Crystal record: Cd3Hg3S4Te2 (P3m1)

Cd3Hg3S4Te2 was modelled from Cd3Zn3S4Te2 (P3m1; itself made from ZnS by substitution) by replacing Zn by Hg.

The geometry is from r2SCAN (our DFT code, 500 eV cutoff) under symmetry constraints. Values from PBEsol (our DFT code) follow a separate relaxation.

Computing times, on virtual CPUs of a shared AMD EPYC server
Method | k-points | One run
r2SCAN (our DFT code) | 7×7×1 | 62 s on 1 CPU
PBEsol (our DFT code) | 7×7×1 | 49 s on 1 CPU
TASK (GPAW) | 7×7×1 | not given
OFR2 (VASP) | 7×7×1 | not given
One run is the wall time to compute the 12-atom cell from scratch, at fixed geometry with those k-points, plus any analysis of its bands, orbitals and charges, which differs between methods.

The formation energy's elemental references include the S8 molecule. For the thermal conductivity, force constants were fitted to randomly displaced supercells, with k-meshes of their own, for the phonons' Boltzmann equation with three-phonon, four-phonon and isotope scattering. The crystal is perfect, ordered and at its 0 K volume, and conduction and scattering by electrons are left out. With r2SCAN or PBEsol, half of about 90 measured crystals came within a fifth and nine in ten within a factor of 2, not counting the softest and most anharmonic, for which no value is given. Heat that tunnels between modes is added, by Wigner's formula. Where a gap was too narrow for Born charges, long-range dipole forces are left out, which in tests changed a value by up to about 10%. A random alloy can conduct several times less than an ordered one, and tens of times less if its masses differ widely. A learned potential lacks long-range dipole forces, and is typically 10 to 25% from DFT.

The crystal is trigonal, P3m1 (No. 156), with a = 4.321 Å, c = 21.295 Å. Its sites are S 1b (1/3, 2/3, 0.9531), 1c (2/3, 1/3, 0.4549), 1c (2/3, 1/3, 0.7996), 1b (1/3, 2/3, 0.2978); Hg 1c (2/3, 1/3, 0.3331), 1c (2/3, 1/3, 0.6799), 1b (1/3, 2/3, 0.1786); Cd 1b (1/3, 2/3, 0.8329), 1a (0, 0, 0.4886), 1a (0, 0, 0.9876); Te 1a (0, 0, 0.6226), 1a (0, 0, 0.1213).

At 0 K, r2SCAN finds no imaginary vibration at the zone centre, though the machine-learned potential PET-OMat-S finds a vibration that is very soft or unstable.

Formation energy (eV/atom): r2SCAN gives −0.450, PBEsol gives −0.341
Volume per atom (Å³): r2SCAN gives 28.70, PBEsol gives 27.91
Mean lattice thermal conductivity at 300 K (W/(m K)): r2SCAN gives 0.79, PBEsol gives 0.82
Bulk modulus (GPa): PBEsol gives 52

It has no band gap in r2SCAN. With a new fit of force constants to other supercells, with denser k-meshes, and a denser mesh of phonons, r2SCAN gives a mean lattice thermal conductivity at 300 K of 0.72 W/(m K). The hybrid HSE06 in our DFT code has no result, as its electronic state failed the program's own checks. The hybrid HSE06 in the program VASP has no result, as it failed a test of convergence.